Relaxed structures: Ga2NAs

One point defect at a time was put into Ga2NAs: N vacancy; As vacancy; As interstitial. The perfect cell has 36 atoms. Its lattice was held, and the atoms relaxed.

Ga2NAs (P3m1), relaxed in PBE (VASP):
{"group": "P3m1", "cell": {"a": 3.63, "c": 6.098}, "sites": [["As", "1a", 0, 0, 0.8683], ["Ga", "1a", 0, 0, 0.4586], ["Ga", "1b", "1/3", "2/3", 0.0499], ["N", "1b", "1/3", "2/3", 0.3732]]}

A neutral N vacancy in Ga2NAs (P3m1), 36-atom cell, relaxed in PBE (VASP):
{"group": "R3m", "cell": {"a": 10.889, "c": 18.293}, "sites": [["As", "9b", 0.1801, 0.0901, 0.0705], ["As", "9b", 0.2191, 0.4382, 0.0639], ["As", "9b", 0.222, 0.111, 0.7291], ["Ga", "3a", 0, 0, 0.2162], ["Ga", "3a", 0, 0, 0.4555], ["Ga", "3a", 0, 0, 0.7918], ["Ga", "9b", 0.2088, 0.4176, 0.9255], ["Ga", "9b", 0.2197, 0.1098, 0.5928], ["Ga", "9b", 0.221, 0.1105, 0.9311], ["Ga", "18c", 0.0065, 0.3355, 0.7922], ["N", "3a", 0, 0, 0.5633], ["N", "3a", 0, 0, 0.8983], ["N", "18c", 0.0131, 0.3372, 0.5663]]}

A neutral As vacancy in Ga2NAs (P3m1), 36-atom cell, relaxed in PBE (VASP):
35
Lattice="0 6.287 6.0977 -5.4447 3.1435 -6.0977 -5.4447 -3.1435 6.0977" pbc="T T T"
Ga -5.458 3.143 -2.851
Ga -9.06 1.066 0.314
Ga -1.856 1.066 0.314
Ga -5.458 1.464 0.301
Ga -6.915 3.987 0.301
Ga -4.001 3.987 0.301
Ga -5.458 7.306 0.314
N -8.845 1.19 2.218
N -2.071 1.19 2.218
N -5.458 7.06 2.218
N -5.458 1.101 2.286
N -7.229 4.17 2.286
N -3.687 4.17 2.286
Ga -7.238 0.098 2.772
Ga -3.678 0.098 2.772
Ga -8.987 3.128 2.772
Ga -1.929 3.128 2.772
Ga -7.207 6.213 2.771
Ga -3.709 6.213 2.771
Ga -5.458 3.147 2.887
As -7.39 0.043 5.283
As -3.526 0.043 5.283
As -9.112 3.025 5.283
As -1.804 3.025 5.283
As -5.458 3.147 5.345
As -7.18 6.372 5.282
As -3.737 6.372 5.282
Ga -5.458 1.013 6.422
Ga -7.306 4.214 6.422
Ga -3.611 4.214 6.422
N -5.458 1.044 8.379
N -7.279 4.198 8.379
N -3.637 4.198 8.379
Ga -5.458 3.146 8.882
As -5.458 3.147 11.417

A neutral As interstitial in Ga2NAs (P3m1), 36-atom cell, relaxed in PBE (VASP):
37
Lattice="0 6.287 6.0977 -5.4447 3.1435 -6.0977 -5.4447 -3.1435 6.0977" pbc="T T T"
Ga -5.971 3.051 -3.154
As -5.633 3.118 -0.64
Ga -8.78 0.882 0.076
Ga -3.775 4.295 0.303
Ga -5.383 1.036 0.392
Ga -1.826 1.189 0.375
Ga -7.415 4.228 0.398
Ga -5.536 7.495 0.404
N -8.302 0.534 1.838
N -5.325 0.998 2.336
N -2.064 1.111 2.326
N -3.72 4.264 2.301
N -7.378 4.365 2.336
N -5.645 7.398 2.339
Ga -6.882 -0.215 2.797
Ga -5.494 3.206 2.827
Ga -3.674 6.335 2.823
Ga -7.328 6.35 2.77
Ga -3.68 0.037 2.879
Ga -1.963 3.245 2.866
Ga -9.222 3.665 2.932
As -9.434 1.269 3.055
As -6.965 6.13 5.147
As -7.401 0.096 5.252
As -5.428 3.08 5.308
As -1.817 3.169 5.34
As -3.563 6.325 5.308
As -3.717 -0.056 5.372
As -9.145 3.345 5.452
Ga -3.663 4.224 6.432
Ga -5.552 0.996 6.469
Ga -7.208 4.157 6.482
N -5.601 1.242 8.419
N -7.14 4.113 8.428
N -3.673 4.229 8.414
Ga -5.485 3.176 8.97
As -5.441 3.281 11.458
